Magnetic moments of Ba2CoSO6 (C2)

The starting structure is that of Ba2NiTeO6 (R-3m), with Ni replaced by Co, and Te replaced by S.

VASP relaxed the atoms and the lattice in PBE+U, with PBE PAW potentials (O, S, Co, Ba_sv_GW), a 520 eV cutoff, Gaussian smearing of 0.05 eV, U = 3.32 eV on Co d and 5×5×5 k-points along the computed cell's own vectors. r2SCAN was run once at that geometry, with no U, from the same starting spins. The spins are collinear and spin–orbit coupling is left out, so no moment has an orbital part. An atom's moment is the part within a sphere round it, so the atoms' moments needn't add up to the cell's. In a test, such moments on V to Ni lay typically 0.2 to 0.4 μB from measured ordered moments. In a test, a search of spin orders like the one below ended with antiparallel spins for three in four known antiferromagnets, and with parallel ones for seven in eight ferromagnets.

Computing times, on virtual CPUs of a shared Intel Xeon server
Method | k-points | Work | Runs | Total CPU time
PBE+U (VASP) | 5×5×5 | 1 cell of 20 atoms, relaxed | 17 | 21 h
r2SCAN (VASP) | 5×5×5 | 1 cell of 20 atoms, fixed geometry | 1 | 2.9 h
A total includes any relaxation, mostly from another method's geometry, and further runs for band edges, spin states, other properties or references, whose cells and meshes can differ.

The relaxed crystal lies within 0.1 Å of the higher symmetry C2/m. In a test of crystals so near a higher symmetry, about one in twenty had stopped over 1 meV per atom short of its minimum. The PBE+U formation energy is against the pure elements, each relaxed by the same method but with no U on Co. It includes the fitted corrections of Wang et al. (2021) that the Materials Project uses: −0.687 eV for each O and −1.638 eV for each Co. In a test on known compounds, such values lay typically 0.05 eV per atom from measured enthalpies, and over 0.18 in one case of ten. It doesn't show whether the crystal is stable against other compounds.

Net spin moment of the 20-atom cell: PBE+U gives 6.00 μB, r2SCAN gives 6.00 μB
Formation energy: PBE+U gives −2.156 eV/atom
Volume: PBE+U gives 12.82 Å³ per atom

In PBE+U the state given has parallel spins, and a gap at the computed k-points. Its spins started with sizes of 4 μB on Co. The crystal was first relaxed from a start with parallel spins, and one other pattern of signs was then tried at that geometry. The first state was taken further. The other had antiparallel spins that cancel, and lay 25 meV per atom of Co above it. An order that wasn't tried may lie lower. While the symmetry was kept, the lowest of these states had partly filled d levels and no gap. So it was relaxed again with no symmetry, which lets the d orbitals fill otherwise. That lowered it by 68 meV per atom, and gave the structure and values here. The orders weren't compared again. Any distortions of under 0.02 Å were then averaged out. The crystal started in the space group R-3m and ended in C2. That change may belong to this one state at 0 K, and need not be seen in a sample.

The crystal is monoclinic, C2 (No. 5), with a = 9.768 Å, b = 5.691 Å, c = 9.790 Å, β = 109.6°. These and the sites are of the conventional cell, and the computed one has 20 atoms.

Element | Site | Position | Spin moment in PBE+U (μB) | Spin moment in r2SCAN (μB)
O | 4c | 0.0402, 0.7889, 0.3947 | 0.03 | 0.03
O | 4c | 0.0406, 0.2158, 0.3945 | 0.03 | 0.03
O | 4c | 0.1792, 0.0010, 0.6144 | 0.04 | 0.06
O | 4c | 0.1084, 0.7107, 0.1088 | 0.06 | 0.07
O | 4c | 0.1082, 0.2918, 0.1085 | 0.05 | 0.06
O | 4c | 0.3977, 0.0010, 0.1131 | 0.06 | 0.07
S | 2a | 0, 0.5004, 0 | −0.01 | −0.01
S | 2b | 0, 0.0012, 1/2 | 0.04 | 0.05
Co | 4c | 0.0961, 0.5018, 0.2806 | 2.66 | 2.62
Ba | 4c | 0.2890, 0.0003, 0.3597 | 0.00 | 0.00
Ba | 4c | 0.3744, 0.5015, 0.1196 | 0.00 | 0.00